Relaxed structures: K5AuI4

Films of K5AuI4 were cut with (001), (100) or (110) faces. Each has the bulk's composition, and bare surfaces. Indices refer to the conventional cell of the ordered crystal (I4/mmm). The in-plane lattice was held at the bulk's, and all atoms relaxed.

K5AuI4 (I4/mmm), relaxed in HSE06:
{"group": "I4/mmm", "cell": {"a": 5.02, "c": 35.459}, "sites": [["Au", "2b", 0, 0, 0.5], ["I", "4e", 0, 0, 0.0991], ["I", "4e", 0, 0, 0.3007], ["K", "2a", 0, 0, 0], ["K", "4e", 0, 0, 0.1999], ["K", "4e", 0, 0, 0.4021]]}

K5AuI4 (I4/mmm), relaxed in PBEsol:
{"group": "I4/mmm", "cell": {"a": 4.913, "c": 34.675}, "sites": [["Au", "2b", 0, 0, 0.5], ["I", "4e", 0, 0, 0.099], ["I", "4e", 0, 0, 0.3011], ["K", "2a", 0, 0, 0], ["K", "4e", 0, 0, 0.1999], ["K", "4e", 0, 0, 0.403]]}

The (001) surface of K5AuI4 (I4/mmm), 17.3 Å film, relaxed in HSE06:
10
Lattice="5.0199 0 0 0 5.0199 0 0 0 26.8637" pbc="T T F"
I 0 0 6.328
K 2.51 2.51 6.413
K 0 0 9.936
I 2.51 2.51 9.927
Au 0 0 13.432
K 2.51 2.51 13.432
K 0 0 16.928
I 2.51 2.51 16.937
I 0 0 20.535
K 2.51 2.51 20.45

The (001) surface of K5AuI4 (I4/mmm), 17.3 Å film, relaxed in PBEsol:
10
Lattice="4.9127 0 0 0 4.9127 0 0 0 26.8637" pbc="T T F"
I 0 0 6.501
K 2.456 2.456 6.558
K 0 0 10.046
I 2.456 2.456 10.008
Au 0 0 13.432
K 2.456 2.456 13.432
K 0 0 16.818
I 2.456 2.456 16.856
K 2.456 2.456 20.306
I 0 0 20.363

The (001) surface of K5AuI4 (I4/mmm), 17.3 Å film, relaxed in r2SCAN:
10
Lattice="4.9696 0 0 0 4.9696 0 0 0 26.8637" pbc="T T F"
I 0 0 6.424
K 2.485 2.485 6.477
K 0 0 10.016
I 2.485 2.485 9.972
Au 0 0 13.432
K 2.485 2.485 13.432
K 0 0 16.848
I 2.485 2.485 16.892
I 0 0 20.44
K 2.485 2.485 20.387

The (100) surface of K5AuI4 (I4/mmm), 9.8 Å film, relaxed in HSE06:
40
Lattice="35.4635 0 0 0 5.0199 0 0 0 20.3683" pbc="T T F"
I 14.192 2.51 6.34
I 21.271 2.51 6.34
I 7.051 2.51 6.374
I 28.412 2.51 6.374
Au 0 2.51 6.587
K 10.631 2.51 6.594
K 24.832 2.51 6.594
K 3.489 2.51 6.68
K 17.732 2.51 6.714
K 31.974 2.51 6.68
K 14.242 0 8.733
K 21.222 0 8.733
K 0 0 8.844
K 7.087 0 8.79
K 28.377 0 8.79
I 10.651 0 8.948
Au 17.732 0 8.943
I 24.812 0 8.948
I 3.525 0 9.023
I 31.939 0 9.023
I 14.207 2.51 11.345
I 21.257 2.51 11.345
Au 0 2.51 11.425
I 7.08 2.51 11.42
I 28.383 2.51 11.42
K 17.732 2.51 11.524
K 3.49 2.51 11.636
K 10.645 2.51 11.578
K 24.819 2.51 11.578
K 31.973 2.51 11.636
K 0 0 13.654
K 14.243 0 13.688
K 21.221 0 13.688
K 7.1 0 13.775
Au 17.732 0 13.781
K 28.363 0 13.775
I 3.539 0 14.029
I 10.681 0 13.994
I 24.783 0 13.994
I 31.924 0 14.029

The (100) surface of K5AuI4 (I4/mmm), 9.8 Å film, relaxed in PBEsol:
40
Lattice="34.6759 0 0 0 4.9127 0 0 0 20.3683" pbc="T T F"
I 6.876 2.456 6.429
I 13.883 2.456 6.407
I 20.793 2.456 6.407
I 27.8 2.456 6.429
K 10.389 2.456 6.64
K 24.287 2.456 6.64
K 3.372 2.456 6.731
K 31.303 2.456 6.731
Au 0 2.456 6.764
K 17.338 2.456 6.821
K 6.93 0 8.823
K 13.945 0 8.776
K 20.731 0 8.776
K 27.746 0 8.823
K 0 0 8.93
I 10.423 0 8.982
Au 17.338 0 9.006
I 24.252 0 8.982
I 3.445 0 9.057
I 31.231 0 9.057
I 13.893 2.456 11.311
I 20.783 2.456 11.311
Au 0 2.456 11.362
I 6.915 2.456 11.387
K 17.338 2.456 11.438
I 27.761 2.456 11.387
K 10.408 2.456 11.546
K 24.268 2.456 11.546
K 3.393 2.456 11.592
K 31.283 2.456 11.592
K 0 0 13.547
K 13.966 0 13.638
Au 17.338 0 13.604
K 20.71 0 13.638
K 6.949 0 13.729
K 27.727 0 13.729
I 10.462 0 13.939
I 24.214 0 13.939
I 3.455 0 13.961
I 31.221 0 13.961

The (100) surface of K5AuI4 (I4/mmm), 9.8 Å film, relaxed in r2SCAN:
40
Lattice="35.0733 0 0 0 4.9696 0 0 0 20.3683" pbc="T T F"
I 6.951 2.485 6.389
I 14.044 2.485 6.37
I 21.029 2.485 6.37
I 28.123 2.485 6.389
K 10.507 2.485 6.582
K 24.566 2.485 6.582
Au 0 2.485 6.747
K 3.401 2.485 6.677
K 31.672 2.485 6.677
K 17.537 2.485 6.776
K 7.007 0 8.818
K 14.108 0 8.771
K 20.965 0 8.771
K 28.067 0 8.818
K 0 0 8.934
I 3.481 0 9.037
I 10.542 0 8.959
Au 17.537 0 8.989
I 24.532 0 8.959
I 31.592 0 9.037
I 14.055 2.485 11.331
I 21.018 2.485 11.331
Au 0 2.485 11.379
I 6.995 2.485 11.409
K 17.537 2.485 11.434
I 28.078 2.485 11.409
K 3.429 2.485 11.597
K 10.53 2.485 11.551
K 24.543 2.485 11.551
K 31.645 2.485 11.597
K 0 0 13.592
Au 17.537 0 13.621
K 14.135 0 13.692
K 20.938 0 13.692
K 7.03 0 13.786
K 28.044 0 13.786
I 3.492 0 13.999
I 10.586 0 13.979
I 24.487 0 13.979
I 31.581 0 13.999

The (110) surface of K5AuI4 (I4/mmm), 13.9 Å film, relaxed in HSE06:
40
Lattice="7.0993 0 0 -3.5496 17.7318 0 0 0 23.4203" pbc="T T F"
I 3.55 3.51 6.317
I 0 7.066 6.314
I 3.55 10.666 6.314
I 0 14.222 6.317
K 3.55 7.088 6.428
K 0 10.644 6.428
Au 0 0 6.535
K 0 3.47 6.452
K 3.55 14.262 6.452
K 3.55 0 6.607
K 0 0 9.949
K 3.55 3.483 9.895
K 0 7.089 9.894
I 3.55 7.073 9.943
K 3.55 10.642 9.894
I 0 10.659 9.943
K 0 14.249 9.895
Au 3.55 0 9.997
I 0 3.527 9.962
I 3.55 14.205 9.962
Au 0 0 13.423
K 3.55 0 13.471
K 0 3.483 13.526
I 3.55 3.527 13.458
I 0 7.073 13.477
K 3.55 7.089 13.526
K 0 10.642 13.526
I 3.55 10.659 13.477
I 0 14.205 13.458
K 3.55 14.249 13.526
K 0 0 16.813
Au 3.55 0 16.886
K 3.55 3.47 16.968
K 0 7.088 16.992
K 3.55 10.644 16.992
K 0 14.262 16.968
I 0 3.51 17.103
I 3.55 7.066 17.106
I 0 10.666 17.106
I 3.55 14.222 17.103

The (110) surface of K5AuI4 (I4/mmm), 13.9 Å film, relaxed in PBEsol:
40
Lattice="6.9476 0 0 -3.4738 17.3379 0 0 0 23.4203" pbc="T T F"
I 3.474 3.427 6.418
I 0 6.893 6.418
I 3.474 10.445 6.418
I 0 13.911 6.418
K 3.474 6.934 6.522
K 0 10.404 6.522
K 0 3.358 6.551
K 3.474 13.98 6.551
Au 0 0 6.741
K 3.474 0 6.76
K 3.474 3.38 9.928
K 0 6.933 9.929
K 3.474 10.404 9.929
K 0 13.958 9.928
K 0 0 10.028
Au 3.474 0 10.046
I 0 3.445 10
I 3.474 6.903 9.978
I 0 10.434 9.978
I 3.474 13.893 10
Au 0 0 13.374
K 3.474 0 13.393
I 3.474 3.445 13.42
I 0 6.903 13.442
I 3.474 10.434 13.442
I 0 13.893 13.42
K 0 3.38 13.492
K 3.474 6.933 13.491
K 0 10.404 13.491
K 3.474 13.958 13.492
K 0 0 16.66
Au 3.474 0 16.679
K 3.474 3.358 16.87
K 0 6.934 16.899
K 3.474 10.404 16.899
K 0 13.98 16.87
I 0 3.427 17.003
I 3.474 6.893 17.003
I 0 10.445 17.003
I 3.474 13.911 17.003

The (110) surface of K5AuI4 (I4/mmm), 13.9 Å film, relaxed in r2SCAN:
40
Lattice="7.0281 0 0 -3.514 17.5367 0 0 0 23.4203" pbc="T T F"
I 3.514 3.462 6.361
I 0 6.97 6.356
I 3.514 10.566 6.356
I 0 14.075 6.361
K 0 3.389 6.484
K 3.514 7.012 6.454
K 0 10.525 6.454
K 3.514 14.148 6.484
Au 0 0 6.7
K 3.514 0 6.711
K 3.514 3.415 9.913
K 0 7.011 9.912
K 3.514 10.525 9.912
K 0 14.121 9.913
K 0 0 10.018
Au 3.514 0 10.029
I 0 3.481 9.977
I 3.514 6.983 9.955
I 0 10.554 9.955
I 3.514 14.055 9.977
Au 0 0 13.391
K 3.514 0 13.403
I 3.514 3.481 13.443
I 0 14.055 13.443
K 0 3.415 13.507
I 0 6.983 13.466
K 3.514 7.011 13.508
K 0 10.525 13.508
I 3.514 10.554 13.466
K 3.514 14.121 13.507
K 0 0 16.71
Au 3.514 0 16.721
K 3.514 3.389 16.936
K 0 14.148 16.936
K 0 7.012 16.966
K 3.514 10.525 16.966
I 0 3.462 17.06
I 3.514 6.97 17.064
I 0 10.566 17.064
I 3.514 14.075 17.06
